Relaxed structures: InGa3N2As2

One point defect at a time was put into InGa3N2As2: As vacancy (next to 3 Ga and 1 In); As vacancy (next to 1 Ga and 3 In); In vacancy. The perfect cell has 32 atoms. Its lattice was held, and the atoms relaxed.

InGa3N2As2 (P3m1), relaxed in PBEsol:
{"group": "P3m1", "cell": {"a": 3.621, "c": 12.384}, "sites": [["As", "1b", "1/3", "2/3", 0.7803], ["As", "1c", "2/3", "1/3", 0.1034], ["Ga", "1b", "1/3", "2/3", 0.4986], ["Ga", "1c", "2/3", "1/3", 0.306], ["Ga", "1c", "2/3", "1/3", 0.695], ["In", "1b", "1/3", "2/3", 0.9882], ["N", "1b", "1/3", "2/3", 0.3408], ["N", "1c", "2/3", "1/3", 0.5377]]}

A neutral As vacancy (next to 3 Ga and 1 In) in InGa3N2As2 (P3m1), 32-atom cell, spin-polarized, relaxed in r2SCAN:
{"group": "P3m1", "cell": {"a": 7.3, "c": 12.312}, "sites": [["As", "1c", "2/3", "1/3", 0.8976], ["As", "3d", 0.0035, 0.5017, 0.2107], ["As", "3d", 0.1292, 0.2584, 0.8997], ["Ga", "1a", 0, 0, 0.4992], ["Ga", "1c", "2/3", "1/3", 0.2946], ["Ga", "1c", "2/3", "1/3", 0.6977], ["Ga", "3d", 0.1575, 0.315, 0.3011], ["Ga", "3d", 0.1658, 0.3317, 0.6999], ["Ga", "3d", 0.5, 0.0001, 0.5005], ["In", "1a", 0, 0, 0.1152], ["In", "3d", 0.0216, 0.5108, 0.9939], ["N", "1a", 0, 0, 0.6548], ["N", "1c", "2/3", "1/3", 0.4548], ["N", "3d", 0.1681, 0.3362, 0.4588], ["N", "3d", 0.5011, 0.0023, 0.6575]]}

A neutral As vacancy (next to 3 Ga and 1 In) in InGa3N2As2 (P3m1), 32-atom cell, spin-polarized, relaxed in PBEsol (doubtful):
{"group": "P3m1", "cell": {"a": 7.242, "c": 12.384}, "sites": [["As", "1c", "2/3", "1/3", 0.8987], ["As", "3d", 0.0119, 0.506, 0.2139], ["As", "3d", 0.1262, 0.2524, 0.8959], ["Ga", "1a", 0, 0, 0.4997], ["Ga", "1c", "2/3", "1/3", 0.2915], ["Ga", "1c", "2/3", "1/3", 0.6952], ["Ga", "3d", 0.1467, 0.2934, 0.3017], ["Ga", "3d", 0.166, 0.332, 0.696], ["Ga", "3d", 0.5003, 0.0005, 0.4979], ["In", "1a", 0, 0, 0.1225], ["In", "3d", 0.026, 0.513, 0.0011], ["N", "1a", 0, 0, 0.6546], ["N", "1c", "2/3", "1/3", 0.4525], ["N", "3d", 0.1671, 0.3342, 0.4597], ["N", "3d", 0.5012, 0.0024, 0.6557]]}

A neutral As vacancy (next to 1 Ga and 3 In) in InGa3N2As2 (P3m1), 32-atom cell, spin-polarized, relaxed in r2SCAN:
{"group": "P3m1", "cell": {"a": 7.3, "c": 12.312}, "sites": [["As", "1c", "2/3", "1/3", 0.2182], ["As", "3d", 0.169, 0.338, 0.2203], ["As", "3d", 0.3213, 0.1606, 0.9047], ["Ga", "1b", "1/3", "2/3", 0.3136], ["Ga", "1b", "1/3", "2/3", 0.6524], ["Ga", "1c", "2/3", "1/3", 0.5034], ["Ga", "3d", 0.1562, 0.3125, 0.502], ["Ga", "3d", 0.3328, 0.1664, 0.3005], ["Ga", "3d", 0.3382, 0.1691, 0.7039], ["In", "1c", "2/3", "1/3", 0.0058], ["In", "3d", 0.1937, 0.3874, 0.0055], ["N", "1b", "1/3", "2/3", 0.4758], ["N", "1c", "2/3", "1/3", 0.6612], ["N", "3d", 0.1664, 0.3329, 0.6605], ["N", "3d", 0.3279, 0.1639, 0.4601]]}

A neutral As vacancy (next to 1 Ga and 3 In) in InGa3N2As2 (P3m1), 32-atom cell, spin-polarized, relaxed in PBEsol:
{"group": "P3m1", "cell": {"a": 7.242, "c": 12.384}, "sites": [["As", "1b", "1/3", "2/3", 0.2133], ["As", "3d", 0.3301, 0.165, 0.2199], ["As", "3d", 0.5103, 0.0206, 0.9022], ["Ga", "1a", 0, 0, 0.3143], ["Ga", "1a", 0, 0, 0.6579], ["Ga", "1b", "1/3", "2/3", 0.5044], ["Ga", "3d", 0.0016, 0.5008, 0.3037], ["Ga", "3d", 0.0049, 0.5025, 0.7022], ["Ga", "3d", 0.3486, 0.1743, 0.5019], ["In", "1b", "1/3", "2/3", 0.0009], ["In", "3d", 0.2717, 0.1358, 0.0066], ["N", "1a", 0, 0, 0.475], ["N", "1b", "1/3", "2/3", 0.6618], ["N", "3d", 0.3334, 0.1667, 0.6603], ["N", "3d", 0.5006, 0.0011, 0.4616]]}

A neutral In vacancy in InGa3N2As2 (P3m1), 32-atom cell, spin-polarized, relaxed in r2SCAN:
{"group": "P3m1", "cell": {"a": 7.3, "c": 12.312}, "sites": [["As", "1a", 0, 0, 0.2009], ["As", "1c", "2/3", "1/3", 0.903], ["As", "3d", 0.0047, 0.5024, 0.217], ["As", "3d", 0.1258, 0.2517, 0.9027], ["Ga", "1a", 0, 0, 0.5021], ["Ga", "1c", "2/3", "1/3", 0.2999], ["Ga", "1c", "2/3", "1/3", 0.7], ["Ga", "3d", 0.0023, 0.5012, 0.5033], ["Ga", "3d", 0.1594, 0.3187, 0.3025], ["Ga", "3d", 0.1654, 0.3307, 0.7035], ["In", "3d", 0.0243, 0.5122, 0.0036], ["N", "1a", 0, 0, 0.6574], ["N", "1c", "2/3", "1/3", 0.4597], ["N", "3d", 0.1674, 0.3348, 0.4617], ["N", "3d", 0.5005, 0.0011, 0.6612]]}

A neutral In vacancy in InGa3N2As2 (P3m1), 32-atom cell, spin-polarized, relaxed in PBEsol:
{"group": "P3m1", "cell": {"a": 7.242, "c": 12.384}, "sites": [["As", "1a", 0, 0, 0.1978], ["As", "1c", "2/3", "1/3", 0.9052], ["As", "3d", 0.0055, 0.5028, 0.2167], ["As", "3d", 0.122, 0.244, 0.9001], ["Ga", "1a", 0, 0, 0.5022], ["Ga", "1c", "2/3", "1/3", 0.3015], ["Ga", "1c", "2/3", "1/3", 0.7014], ["Ga", "3d", 0.001, 0.5005, 0.5035], ["Ga", "3d", 0.1583, 0.3167, 0.304], ["Ga", "3d", 0.1655, 0.3309, 0.7022], ["In", "3d", 0.0312, 0.5156, 0.005], ["N", "1a", 0, 0, 0.6565], ["N", "1c", "2/3", "1/3", 0.4601], ["N", "3d", 0.1669, 0.3338, 0.4621], ["N", "3d", 0.5002, 0.0004, 0.6613]]}
